Cs2Ni3Te4 (Fmmm)

The starting structure is a calculated one from the Open Quantum Materials Database.

Method
The geometry is from r2SCAN (VASP, 450 eV cutoff) under symmetry constraints. Single-point runs followed with the hybrid HSE06 (VASP). Values from PBEsol (VASP) follow a separate relaxation.

Computing times, on virtual CPUs of a shared Intel Xeon server
Method | k-points | One run
r2SCAN (VASP) | 5×5×5 | not given
r2SCAN (GPAW) | 5×5×5 | 45 min on 8 CPUs
PBEsol (VASP) | 5×5×5 | not given
r2SCAN-L (VASP) | 5×5×5 | not given
TM (VASP) | 5×5×5 | not given
HSE06 (VASP) | 3×3×3 | not given
One run is the wall time to compute the 9-atom cell from scratch, at fixed geometry with those k-points, plus any analysis of its bands, orbitals and charges, which differs between methods.

The properties listed below are for a state with no moment on Ni. Spin-orbit coupling is left out of the properties listed below, though the crystal holds Te.

Structure
The crystal is orthorhombic (Fmmm). Its primitive cell in JSON:
{"lattice_angstrom": [[0.0, 5.7215, 7.575], [3.3288, 0.0, 7.575], [3.3288, 5.7215, 0.0]], "species": ["Ni", "Ni", "Ni", "Te", "Te", "Te", "Te", "Cs", "Cs"], "fractional": [[0.0, 0.0, 0.0], [0.0, 0.0, 0.5], [0.5, 0.5, 0.0], [0.2738, 0.9401, 0.0599], [0.7262, 0.0599, 0.9401], [0.9401, 0.2738, 0.7262], [0.0599, 0.7262, 0.2738], [0.3505, 0.3505, 0.6495], [0.6495, 0.6495, 0.3505]]}

Properties
Property | r2SCAN | HSE06 | PBEsol
Band gap (eV) | 0.56 | 1.43 | 0.28
Formation energy (eV/atom) | −0.577 | n/a | −0.463
Volume per atom (Å³) | 32.06 | n/a | 30.21
Bulk modulus (GPa) | n/a | n/a | 19
Harmonic-mean electron mass (m_e) | 0.790 | n/a | n/a

In r2SCAN the gap is indirect; the valence edge is mainly Ni d and Te p; the conduction edge is mainly Ni d and Te p. In Quantum ESPRESSO, PBEsol gives a formation energy of −0.417 eV/atom (while in VASP it gives −0.463 eV/atom).

Stability
At 0 K, PBEsol finds no imaginary vibration at the zone centre.